Relaxed structures: Ga2PAs

The amount of Ge in Ga2PAs was varied, by putting it in place of one Ga atom in cells of 32, 16 and 8 atoms. In each cell the atoms and the lattice relaxed.

Ge substituting for Ga in Ga2PAs (P-4m2), 6.25% Ge, relaxed in PBEsol:
{"group": "Fmm2", "cell": {"a": 15.718, "b": 15.749, "c": 11.13}, "sites": [["As", "8d", 0.1251, 0, 0.3751], ["As", "8d", 0.1268, 0, 0.8733], ["As", "16e", 0.1251, 0.2498, 0.375], ["Ga", "4a", 0, 0, 0.5047], ["Ga", "8b", 0.25, 0.25, 0.0046], ["Ga", "8c", 0, 0.2492, 0.5038], ["Ga", "8d", 0.2493, 0, 0.5065], ["Ga", "16e", 0.1244, 0.1261, 0.7447], ["Ga", "16e", 0.1258, 0.1248, 0.2459], ["Ge", "4a", 0, 0, 0.0049], ["P", "8c", 0, 0.1248, 0.6245], ["P", "8c", 0, 0.127, 0.1265], ["P", "16e", 0.2498, 0.1253, 0.625]]}

Ge substituting for Ga in Ga2PAs (P-4m2), 12.5% Ge, relaxed in PBEsol:
16
Lattice="7.9608 0 0 0 7.8345 0 -3.9804 3.9172 5.5416" pbc="T T T"
As 1.99 1.965 0.009
As 5.971 1.96 0.024
As 1.99 5.869 0.009
As 5.971 5.875 0.024
Ga 0.003 1.945 1.435
Ga 3.977 1.945 1.435
Ga 0.003 5.889 1.435
Ga 3.977 5.889 1.435
P 0.067 3.917 2.756
P 3.914 3.917 2.756
P 0.01 7.834 2.789
P 3.97 7.834 2.789
Ge -1.99 3.917 4.034
Ga 1.99 3.917 4.122
Ga -1.99 7.834 4.078
Ga 1.99 7.834 4.117

Ge substituting for Ga in Ga2PAs (P-4m2), 25% Ge, relaxed in PBEsol:
8
Lattice="4.1495 -3.8869 0 4.1495 3.8869 0 -4.1495 0 5.3831" pbc="T T T"
As 2.075 -1.957 0.041
As 2.075 1.957 0.041
Ga 4.149 -1.943 1.385
Ga 4.149 1.943 1.385
P 0.05 0 2.734
P 4.099 0 2.734
Ge -2.075 0 3.909
Ga 2.075 0 3.921
